Relaxed structures: In3GaPSb3

One point defect at a time was put into In3GaPSb3: Sb vacancy (next to 4 In); Sb vacancy (next to 1 Ga and 3 In); Ga interstitial. The perfect cell has 32 atoms. Its lattice was held, and the atoms relaxed.

A neutral Sb vacancy (next to 4 In) in In3GaPSb3 (R3m), 32-atom cell, relaxed in r2SCAN:
{"group": "R3m", "cell": {"a": 8.893, "c": 43.707}, "sites": [["Ga", "3a", 0, 0, 0.2488], ["Ga", "9b", 0.1693, 0.3386, 0.583], ["In", "3a", 0, 0, 0.0205], ["In", "3a", 0, 0, 0.4967], ["In", "3a", 0, 0, 0.7552], ["In", "9b", 0.0042, 0.5021, 0.7525], ["In", "9b", 0.167, 0.334, 0.8301], ["In", "9b", 0.1724, 0.3448, 0.3298], ["P", "3a", 0, 0, 0.8135], ["P", "9b", 0.0036, 0.5018, 0.8117], ["Sb", "3a", 0, 0, 0.3094], ["Sb", "3a", 0, 0, 0.5645], ["Sb", "9b", 0.1669, 0.3339, 0.8956], ["Sb", "9b", 0.169, 0.338, 0.3951], ["Sb", "9b", 0.182, 0.364, 0.6445]]}

A neutral Sb vacancy (next to 4 In) in In3GaPSb3 (R3m), 32-atom cell, relaxed in PBEsol:
{"group": "R3m", "cell": {"a": 8.847, "c": 43.488}, "sites": [["Ga", "3a", 0, 0, 0.7488], ["Ga", "9b", 0.1695, 0.339, 0.0833], ["In", "3a", 0, 0, 0.2547], ["In", "3a", 0, 0, 0.5287], ["In", "3a", 0, 0, 0.9964], ["In", "9b", 0.0084, 0.5042, 0.2518], ["In", "9b", 0.1671, 0.3343, 0.3296], ["In", "9b", 0.1753, 0.3506, 0.8291], ["P", "3a", 0, 0, 0.3132], ["P", "9b", 0.0033, 0.5016, 0.3112], ["Sb", "3a", 0, 0, 0.0648], ["Sb", "3a", 0, 0, 0.8095], ["Sb", "9b", 0.1669, 0.3337, 0.3953], ["Sb", "9b", 0.1687, 0.3373, 0.8945], ["Sb", "9b", 0.1899, 0.3799, 0.1451]]}

A neutral Sb vacancy (next to 1 Ga and 3 In) in In3GaPSb3 (R3m), 32-atom cell, relaxed in r2SCAN:
{"group": "R3m", "cell": {"a": 8.893, "c": 43.707}, "sites": [["Ga", "3a", 0, 0, 0.2394], ["Ga", "9b", 0.0063, 0.5032, 0.2515], ["In", "3a", 0, 0, 0.4976], ["In", "3a", 0, 0, 0.753], ["In", "3a", 0, 0, 0.9976], ["In", "9b", 0.0003, 0.5002, 0.7554], ["In", "9b", 0.0006, 0.5003, 0.4974], ["In", "9b", 0.0618, 0.5309, 0.9974], ["P", "3a", 0, 0, 0.8131], ["P", "9b", 0.0003, 0.5002, 0.8143], ["Sb", "3a", 0, 0, 0.0634], ["Sb", "3a", 0, 0, 0.5629], ["Sb", "9b", 0.0043, 0.5022, 0.063], ["Sb", "9b", 0.008, 0.504, 0.5637], ["Sb", "9b", 0.0129, 0.5065, 0.312]]}

A neutral Sb vacancy (next to 1 Ga and 3 In) in In3GaPSb3 (R3m), 32-atom cell, relaxed in PBEsol:
{"group": "R3m", "cell": {"a": 8.847, "c": 43.488}, "sites": [["Ga", "3a", 0, 0, 0.7406], ["Ga", "9b", 0.0064, 0.5032, 0.7517], ["In", "3a", 0, 0, 0.2531], ["In", "3a", 0, 0, 0.4969], ["In", "3a", 0, 0, 0.9975], ["In", "9b", 0.0003, 0.5002, 0.9975], ["In", "9b", 0.0005, 0.5002, 0.2556], ["In", "9b", 0.0679, 0.5339, 0.4969], ["P", "3a", 0, 0, 0.3132], ["P", "9b", 0.0004, 0.5002, 0.3144], ["Sb", "3a", 0, 0, 0.0628], ["Sb", "3a", 0, 0, 0.5629], ["Sb", "9b", 0.0047, 0.5024, 0.5625], ["Sb", "9b", 0.0085, 0.5043, 0.0639], ["Sb", "9b", 0.0158, 0.5079, 0.8123]]}

A neutral Ga interstitial in In3GaPSb3 (R3m), 32-atom cell, relaxed in r2SCAN (doubtful: the result may have an error that comes from the set-up or the analysis):
{"group": "R3m", "cell": {"a": 8.893, "c": 43.707}, "sites": [["Ga", "3a", 0, 0, 0.4461], ["Ga", "3a", 0, 0, 0.7574], ["Ga", "9b", 0.0068, 0.5034, 0.7566], ["In", "3a", 0, 0, 0.0054], ["In", "3a", 0, 0, 0.2648], ["In", "3a", 0, 0, 0.5143], ["In", "9b", 0.0007, 0.5003, 0.0053], ["In", "9b", 0.0031, 0.5016, 0.5096], ["In", "9b", 0.1694, 0.3388, 0.5987], ["P", "3a", 0, 0, 0.3231], ["P", "9b", 0.1672, 0.3345, 0.6569], ["Sb", "3a", 0, 0, 0.0703], ["Sb", "3a", 0, 0, 0.5776], ["Sb", "3a", 0, 0, 0.818], ["Sb", "9b", 0.1668, 0.3336, 0.1521], ["Sb", "9b", 0.167, 0.334, 0.9071], ["Sb", "9b", 0.1684, 0.3367, 0.4041]]}

A neutral Ga interstitial in In3GaPSb3 (R3m), 32-atom cell, relaxed in PBEsol (doubtful: the result may have an error that comes from the set-up or the analysis):
{"group": "R3m", "cell": {"a": 8.847, "c": 43.488}, "sites": [["Ga", "3a", 0, 0, 0.2421], ["Ga", "3a", 0, 0, 0.9311], ["Ga", "9b", 0.0075, 0.5037, 0.2413], ["In", "3a", 0, 0, 0.4899], ["In", "3a", 0, 0, 0.7498], ["In", "3a", 0, 0, 0.9994], ["In", "9b", 0.0008, 0.5004, 0.4901], ["In", "9b", 0.0031, 0.5016, 0.9944], ["In", "9b", 0.1697, 0.3394, 0.0837], ["P", "3a", 0, 0, 0.808], ["P", "9b", 0.1671, 0.3343, 0.1419], ["Sb", "3a", 0, 0, 0.0628], ["Sb", "3a", 0, 0, 0.3027], ["Sb", "3a", 0, 0, 0.5548], ["Sb", "9b", 0.167, 0.3341, 0.6368], ["Sb", "9b", 0.1671, 0.3342, 0.3919], ["Sb", "9b", 0.168, 0.3359, 0.889]]}
